Computed properties of Ti2MoRu3Si3 (Amm2)

This crystal was modelled from Zr2MoRu3Si3 (Amm2; itself made from ZrRuSi by substitution) by replacing Zr by Ta, then replacing Ta by Ti.

r2SCAN: meta-GGA DFT (VASP), gave the structure
PBEsol: plane-wave DFT (VASP), relaxed for itself
PET-OMAD-S: machine-learned potential, relaxed for itself

Computing times, on virtual CPUs of a shared server
Method | k-points | One run
r2SCAN (VASP) | 8×6×6 | 2.7 min on 4 CPUs
PBEsol (VASP) | 8×6×6 | 1.9 min on 2 CPUs
r2SCAN+rVV10 (VASP) | 8×6×6 | 8.2 min on 2 CPUs
PET-OMAD-S | n/a | under 1 s on 1 CPU
One run is the wall time to compute the 9-atom cell from scratch, at fixed geometry with those k-points, plus any analysis of its bands, orbitals and charges, which differs between methods.

A machine-learned potential finds that this structure, once disturbed, distorts and gains at least 21 meV per atom. The density of states is a broadened average over interpolated bands, and can be 20% or more from the value at the Fermi level itself.

The crystal is orthorhombic, Amm2 (No. 38), with a = 3.591 Å, b = 10.855 Å, c = 6.531 Å. Its sites are Si 2b (1/2, 0, 0.982), 4d (0, 0.3366, 0.006); Ti 4e (1/2, 0.2039, 0.216); Mo 2b (1/2, 0, 0.581); Ru 4d (0, 0.3712, 0.376), 2a (0, 0, 0.240).

Property | r2SCAN | PBEsol | PET-OMAD-S
Formation energy (eV/atom) | −0.710 | −0.711 | −0.725
Volume per atom (Å³) | 14.15 | 13.94 | 13.93
Bulk modulus (GPa) | n/a | n/a | 215
Density of states at E_F (states/eV per atom) | 0.70 | 0.76 | n/a

It has no band gap in r2SCAN, and the states at the Fermi level are mainly Ru d, Mo d and Ti d.

At 0 K, PET-OMAD-S finds it unstable, with imaginary vibration in a supercell of 72 atoms (down to 120i cm⁻¹).